TiCo6Sn3Si3 (P3m1)

This crystal was derived from TiCo6Ge3Si3 (P3m1; itself made from TiCo6Ge6 by substitution) by replacing Ge by Sn.

Structure relaxed by PBE in a DFT program. Relaxed separately: the machine-learned potential PET-OMat-S.

Computing times, on virtual CPUs of a shared Intel Xeon (Granite Rapids) server
Method | k-points | One run
PBE | 8×8×4 | 1.8 min on 8 CPUs
PET-OMat-S | n/a | under 1 s on 1 CPU
One run is the wall time to compute the 13-atom cell from scratch, at fixed geometry with those k-points, plus any analysis of its bands, orbitals and charges, which differs between methods.

A machine-learned potential finds that this structure, once disturbed, distorts and gains at least 7 meV per atom. The density of states is a broadened average over interpolated bands, and can be 20% or more from the value at the Fermi level itself. The spins were started parallel, and another order may lie lower.

The crystal is trigonal, P3m1 (No. 156), with a = 5.124 Å, c = 7.962 Å. Its sites are Si 1c (2/3, 1/3, 0.001), 1c (2/3, 1/3, 0.500), 1a (0, 0, 0.320); Ti 1a (0, 0, 0.008); Co 3d (0.5081, 0.0162, 0.754), 3d (0.5086, 0.0171, 0.250); Sn 1b (1/3, 2/3, 0.001), 1b (1/3, 2/3, 0.499), 1a (0, 0, 0.659).

At 0 K, PET-OMat-S finds it unstable, with imaginary vibration at the zone centre (down to 100i cm⁻¹).

Formation energy (eV/atom): PBE gives −0.208, PET-OMat-S gives −0.225
Spin moment per atom (μB): PBE gives 0.04
Volume per atom (Å³): PBE gives 13.92, PET-OMat-S gives 13.93
Bulk modulus (GPa): PET-OMat-S gives 159
Density of states within 0.4 eV of E_F (states/eV per atom): PBE gives 0.89

It has no band gap in PBE, and the states at the Fermi level are mainly Co d and Ti d. r2SCAN in a DFT program has no result, as its electronic state failed the program's own checks.